MnBiSbTe4 (R3m)

The starting structure is that of MnBi2Te4 (R-3m), with 1/2 of the Bi replaced by Sb in one ordered arrangement.

VASP relaxed the cell in PBE+D3(BJ), with PBE PAW potentials (Mn_pv, Sb, Te, Bi_d), a 500 eV cutoff, Gaussian smearing of 0.02 eV. That geometry also served for the hybrid HSE03 (VASP). A copy was also relaxed with the machine-learned potential PET-OMat-S+D3(BJ).

Computing times, on virtual CPUs of a shared server
Method | k-points | One run
PBE+D3(BJ) (VASP) | 7×7×7 | 2.9 min on 6 CPUs
r2SCAN (VASP) | 7×7×7 | 16 min on 2 CPUs
HSE03 (VASP) | 4×4×4 | 24 min on 16 CPUs
PET-OMat-S+D3(BJ) | n/a | under 1 s on 1 CPU
One run is the wall time to compute the 7-atom cell from scratch, at fixed geometry with those k-points, plus any analysis of its bands, orbitals and charges, which differs between methods.

Spin-orbit coupling is left out of the properties listed below, though the crystal holds Bi, Sb and Te. The formation energy's elemental references include antiferromagnetic fcc Mn. The spins were started parallel, and another order may lie lower.

The crystal is trigonal (R3m). Its primitive cell in extended XYZ format, in Å:
7
Lattice="-4.2427 0 0 2.1213 -3.6743 0 2.1213 1.2248 13.366" pbc="T T T"
Mn 0 0 0.045
Sb -2.121 -1.225 3.588
Te 0 -2.45 7.961
Te 0 0 5.289
Te 0 -2.45 1.553
Te 0 0 11.911
Bi 2.121 -1.225 9.752

Mn has 6 Te at 2.87 to 2.88 Å; Bi has 6 Te at 3.03 to 3.26 Å; Sb has 6 Te at 2.98 to 3.18 Å.

Property | PBE+D3(BJ) | HSE03 | PET-OMat-S+D3(BJ)
Band gap (eV) | 0.12 | 0.35 | n/a
Formation energy (eV/atom) | −0.171 | n/a | −0.173
Spin moment per atom (μB) | 0.71 | 0.71 | n/a
Volume per atom (Å³) | 29.77 | n/a | 29.98
Bulk modulus (GPa) | n/a | n/a | 38

The PBE+D3(BJ) gap is so narrow that the bands may be crossed or inverted.

A sample of this composition has been made, with a cell that fits R-3m (Yan et al., 2019).

At 0 K, PET-OMat-S+D3(BJ) finds no imaginary vibration in a supercell of 28 atoms.